Relaxed structures: BaCa3Pd8

In BaCa3Pd8, one Ca atom in 9 (next to 4 Ca and 12 Pd) was replaced by Y or La. All runs used one cell of 36 atoms, in which the atoms and the lattice relaxed.

Y substituting for Ca (next to 4 Ca and 12 Pd) in BaCa3Pd8 (P3m1), 1 in 9, relaxed in r2SCAN:
{"group": "P31m", "cell": {"a": 9.496, "c": 9.014}, "sites": [["Ba", "3c", 0, 0.6658, 0.0004], ["Ca", "1a", 0, 0, 0.8661], ["Ca", "2b", "1/3", "2/3", 0.4942], ["Ca", "2b", "1/3", "2/3", 0.8593], ["Ca", "3c", 0, 0.6616, 0.3695], ["Pd", "3c", 0, 0.1642, 0.192], ["Pd", "3c", 0, 0.3299, 0.4328], ["Pd", "3c", 0, 0.3324, 0.9296], ["Pd", "3c", 0, 0.5009, 0.6761], ["Pd", "6d", 0.1633, 0.8338, 0.6754], ["Pd", "6d", 0.1687, 0.501, 0.1886], ["Y", "1a", 0, 0, 0.4938]]}

Y substituting for Ca (next to 4 Ca and 12 Pd) in BaCa3Pd8 (P3m1), 1 in 9, relaxed in PBEsol:
{"group": "P31m", "cell": {"a": 9.405, "c": 8.923}, "sites": [["Ba", "3c", 0, 0.3342, 0.0001], ["Ca", "1a", 0, 0, 0.1323], ["Ca", "2b", "1/3", "2/3", 0.1389], ["Ca", "2b", "1/3", "2/3", 0.5049], ["Ca", "3c", 0, 0.3381, 0.6315], ["Pd", "3c", 0, 0.4991, 0.3233], ["Pd", "3c", 0, 0.6676, 0.07], ["Pd", "3c", 0, 0.6701, 0.5673], ["Pd", "3c", 0, 0.8357, 0.8093], ["Pd", "6d", 0.1634, 0.3297, 0.3238], ["Pd", "6d", 0.1686, 0.6676, 0.8125], ["Y", "1a", 0, 0, 0.5052]]}

Y substituting for Ca (next to 4 Ca and 12 Pd) in BaCa3Pd8 (P3m1), 1 in 9, relaxed in r2SCAN+SOC:
{"group": "P31m", "cell": {"a": 9.496, "c": 9.012}, "sites": [["Ba", "3c", 0, 0.6658, 0.0004], ["Ca", "1a", 0, 0, 0.8661], ["Ca", "2b", "1/3", "2/3", 0.4942], ["Ca", "2b", "1/3", "2/3", 0.8594], ["Ca", "3c", 0, 0.6617, 0.3695], ["Pd", "3c", 0, 0.1642, 0.192], ["Pd", "3c", 0, 0.33, 0.4328], ["Pd", "3c", 0, 0.3324, 0.9296], ["Pd", "3c", 0, 0.5009, 0.6761], ["Pd", "6d", 0.1633, 0.8338, 0.6754], ["Pd", "6d", 0.1686, 0.501, 0.1886], ["Y", "1a", 0, 0, 0.4937]]}

La substituting for Ca (next to 4 Ca and 12 Pd) in BaCa3Pd8 (P3m1), 1 in 9, relaxed in r2SCAN:
{"group": "P31m", "cell": {"a": 9.518, "c": 9.032}, "sites": [["Ba", "3c", 0, 0.6657, 0.0001], ["Ca", "1a", 0, 0, 0.871], ["Ca", "2b", "1/3", "2/3", 0.4942], ["Ca", "2b", "1/3", "2/3", 0.8588], ["Ca", "3c", 0, 0.6589, 0.3684], ["La", "1a", 0, 0, 0.497], ["Pd", "3c", 0, 0.165, 0.19], ["Pd", "3c", 0, 0.3333, 0.4323], ["Pd", "3c", 0, 0.3335, 0.9295], ["Pd", "3c", 0, 0.5013, 0.6759], ["Pd", "6d", 0.1653, 0.8322, 0.6769], ["Pd", "6d", 0.169, 0.5011, 0.188]]}

La substituting for Ca (next to 4 Ca and 12 Pd) in BaCa3Pd8 (P3m1), 1 in 9, relaxed in PBEsol:
{"group": "P31m", "cell": {"a": 9.424, "c": 8.939}, "sites": [["Ba", "3c", 0, 0.334, 0.0003], ["Ca", "1a", 0, 0, 0.1287], ["Ca", "2b", "1/3", "2/3", 0.1393], ["Ca", "2b", "1/3", "2/3", 0.5049], ["Ca", "3c", 0, 0.3403, 0.6324], ["La", "1a", 0, 0, 0.5024], ["Pd", "3c", 0, 0.4987, 0.3235], ["Pd", "3c", 0, 0.6663, 0.0701], ["Pd", "3c", 0, 0.6671, 0.5678], ["Pd", "3c", 0, 0.835, 0.8111], ["Pd", "6d", 0.1652, 0.3329, 0.3225], ["Pd", "6d", 0.1689, 0.6678, 0.813]]}

La substituting for Ca (next to 4 Ca and 12 Pd) in BaCa3Pd8 (P3m1), 1 in 9, relaxed in r2SCAN+SOC:
{"group": "P31m", "cell": {"a": 9.518, "c": 9.031}, "sites": [["Ba", "3c", 0, 0.6657, 0.0001], ["Ca", "1a", 0, 0, 0.871], ["Ca", "2b", "1/3", "2/3", 0.4942], ["Ca", "2b", "1/3", "2/3", 0.8589], ["Ca", "3c", 0, 0.6589, 0.3685], ["La", "1a", 0, 0, 0.497], ["Pd", "3c", 0, 0.165, 0.19], ["Pd", "3c", 0, 0.3333, 0.4323], ["Pd", "3c", 0, 0.3335, 0.9295], ["Pd", "3c", 0, 0.5013, 0.6759], ["Pd", "6d", 0.1653, 0.8322, 0.6769], ["Pd", "6d", 0.169, 0.5011, 0.188]]}
